Relaxed structures: CaPdGaGe

In CaPdGaGe, every Ga atom was replaced by Al or Zn. Each began in the structure of CaPdGaGe, and the atoms and the lattice relaxed within its symmetry.

CaPdGaGe (R3m), relaxed in rVV10 (VASP):
{"group": "R3m", "cell": {"a": 4.346, "c": 15.915}, "sites": [["Ca", "3a", 0, 0, 0.0006], ["Ga", "3a", 0, 0, 0.4486], ["Ge", "3a", 0, 0, 0.2122], ["Pd", "3a", 0, 0, 0.8117]]}

CaPdGaGe (R3m), relaxed in r2SCAN+D3(BJ)-ATM (our DFT code):
{"group": "R3m", "cell": {"a": 4.235, "c": 15.943}, "sites": [["Ca", "3a", 0, 0, 0.0003], ["Ga", "3a", 0, 0, 0.5486], ["Ge", "3a", 0, 0, 0.7906], ["Pd", "3a", 0, 0, 0.1876]]}

CaPdGaGe (R3m), relaxed in LDA (SIESTA):
{"group": "R3m", "cell": {"a": 4.218, "c": 15.457}, "sites": [["Ca", "3a", 0, 0, 0.9997], ["Ga", "3a", 0, 0, 0.5501], ["Ge", "3a", 0, 0, 0.7888], ["Pd", "3a", 0, 0, 0.1885]]}

CaPdAlGe (R3m), relaxed in PBEsol (our DFT code):
{"group": "R3m", "cell": {"a": 4.274, "c": 15.449}, "sites": [["Al", "3a", 0, 0, 0.4626], ["Ca", "3a", 0, 0, 0.9973], ["Ge", "3a", 0, 0, 0.2075], ["Pd", "3a", 0, 0, 0.8056]]}

CaPdAlGe (R3m), relaxed in rVV10 (VASP):
{"group": "R3m", "cell": {"a": 4.356, "c": 15.592}, "sites": [["Al", "3a", 0, 0, 0.5374], ["Ca", "3a", 0, 0, 0.0022], ["Ge", "3a", 0, 0, 0.7897], ["Pd", "3a", 0, 0, 0.1976]]}

CaPdAlGe (R3m), relaxed in r2SCAN+D3(BJ)-ATM (our DFT code):
{"group": "R3m", "cell": {"a": 4.273, "c": 15.553}, "sites": [["Al", "3a", 0, 0, 0.4642], ["Ca", "3a", 0, 0, 0.997], ["Ge", "3a", 0, 0, 0.2068], ["Pd", "3a", 0, 0, 0.8051]]}

CaPdAlGe (R3m), relaxed in LDA (SIESTA):
{"group": "R3m", "cell": {"a": 4.253, "c": 15.116}, "sites": [["Al", "3a", 0, 0, 0.4621], ["Ca", "3a", 0, 0, 0.9974], ["Ge", "3a", 0, 0, 0.2094], ["Pd", "3a", 0, 0, 0.8042]]}

CaPdZnGe (R3m), relaxed in PBEsol (our DFT code):
{"group": "R3m", "cell": {"a": 4.315, "c": 15.008}, "sites": [["Ca", "3a", 0, 0, 0.9988], ["Ge", "3a", 0, 0, 0.202], ["Pd", "3a", 0, 0, 0.8068], ["Zn", "3a", 0, 0, 0.4654]]}

CaPdZnGe (R3m), relaxed in rVV10 (VASP):
{"group": "R3m", "cell": {"a": 4.435, "c": 14.966}, "sites": [["Ca", "3a", 0, 0, 0.0004], ["Ge", "3a", 0, 0, 0.7941], ["Pd", "3a", 0, 0, 0.1966], ["Zn", "3a", 0, 0, 0.536]]}

CaPdZnGe (R3m), relaxed in r2SCAN+D3(BJ)-ATM (our DFT code):
{"group": "R3m", "cell": {"a": 4.324, "c": 15.039}, "sites": [["Ca", "3a", 0, 0, 0.0018], ["Ge", "3a", 0, 0, 0.7983], ["Pd", "3a", 0, 0, 0.1941], ["Zn", "3a", 0, 0, 0.5328]]}

CaPdZnGe (R3m), relaxed in LDA (SIESTA):
{"group": "R3m", "cell": {"a": 4.299, "c": 14.451}, "sites": [["Ca", "3a", 0, 0, 0.9972], ["Ge", "3a", 0, 0, 0.2044], ["Pd", "3a", 0, 0, 0.8014], ["Zn", "3a", 0, 0, 0.47]]}
